Relaxed structures: Na2SO4

Films of Na2SO4 with (001) faces were cut to different thicknesses. Each has the bulk's composition, and bare surfaces. The in-plane lattice was held at the bulk's, and all atoms relaxed.

The (001) surface of Na2SO4 (Fddd), 6.2 Å film, relaxed in PBEsol (VASP):
14
Lattice="5.7075 -0.0013 0 -2.6863 5.0358 0 0 0 17.7722" pbc="T T F"
O -0.341 1.196 6.472
O 3.362 3.839 6.472
S 0 0 7.281
Na 3.101 1.637 7.397
Na -0.08 3.398 7.397
O 1.199 0.317 8.133
O 1.823 4.717 8.133
O 3.166 2.2 9.639
O -0.145 2.835 9.639
Na 1.263 0.88 10.375
Na 1.758 4.155 10.375
S -1.343 2.518 10.491
O 4.705 1.321 11.3
O -1.684 3.713 11.3

The (001) surface of Na2SO4 (Fddd), 9.3 Å film, relaxed in PBEsol (VASP):
21
Lattice="5.7075 -0.0013 0 -2.6863 5.0358 0 0 0 20.8572" pbc="T T F"
O -0.333 1.196 6.495
O 3.354 3.839 6.495
S 0 0 7.31
Na 3.097 1.629 7.371
Na -0.075 3.406 7.371
O 1.202 0.309 8.158
O 1.82 4.725 8.158
O 3.168 2.232 9.589
O -0.147 2.803 9.589
Na 1.305 0.929 10.429
S -1.343 2.518 10.429
Na 1.716 4.106 10.429
O 4.676 1.327 11.268
O -1.654 3.708 11.268
O 1.803 1.311 12.699
O 1.218 3.723 12.699
Na 4.177 0.98 13.487
S 1.511 2.517 13.547
Na -1.156 4.054 13.487
O 0.299 2.248 14.362
O 2.722 2.786 14.362

The (001) surface of Na2SO4 (Fddd), 12.3 Å film, relaxed in PBEsol (VASP):
28
Lattice="5.7075 -0.0013 0 -2.6863 5.0358 0 0 0 23.9423" pbc="T T F"
O -0.335 1.196 6.488
O 3.356 3.839 6.488
S 0 0 7.301
Na 3.099 1.632 7.38
Na -0.078 3.403 7.38
O 1.201 0.312 8.15
O 1.82 4.723 8.15
O 3.171 2.225 9.606
O -0.15 2.809 9.606
Na 1.3 0.923 10.41
Na 1.721 4.112 10.41
S -1.343 2.518 10.451
O 4.683 1.328 11.288
O -1.661 3.707 11.288
O 1.829 1.328 12.654
O 1.192 3.706 12.654
Na 4.154 0.922 13.533
S 1.511 2.517 13.492
Na -1.132 4.112 13.533
O 0.317 2.226 14.336
O 2.704 2.808 14.336
O 4.055 0.311 15.792
O -1.034 4.724 15.792
S 2.854 -0.001 16.642
Na 0.245 1.632 16.562
Na 2.776 3.402 16.562
O 2.519 1.195 17.454
O 0.502 3.839 17.454

The (001) surface of Na2SO4 (Fddd), 15.4 Å film, relaxed in PBEsol (VASP):
35
Lattice="5.7075 -0.0013 0 -2.6863 5.0358 0 0 0 27.0273" pbc="T T F"
O -0.334 1.196 6.491
O 3.355 3.839 6.491
S 0 0 7.305
Na 3.098 1.631 7.378
Na -0.077 3.404 7.378
O 1.201 0.311 8.154
O 1.82 4.724 8.154
O 3.17 2.227 9.601
O -0.149 2.807 9.601
Na 1.301 0.926 10.417
S -1.343 2.518 10.444
Na 1.72 4.109 10.417
O 4.681 1.327 11.282
O -1.66 3.707 11.282
O 1.822 1.328 12.671
O 1.199 3.706 12.671
Na 4.157 0.929 13.514
S 1.511 2.517 13.514
Na -1.135 4.105 13.514
O 0.315 2.233 14.356
O 2.706 2.802 14.356
O 4.052 0.28 15.746
O -1.031 4.755 15.746
S 2.854 -0.001 16.583
Na 0.205 1.584 16.61
Na 2.817 3.451 16.61
O 2.547 1.189 17.426
O 0.474 3.845 17.426
O -0.291 1.206 18.874
O 3.312 3.828 18.874
Na 3.04 1.534 19.65
Na -0.019 3.501 19.65
S 0 0 19.723
O 1.212 0.268 20.536
O 1.809 4.767 20.536
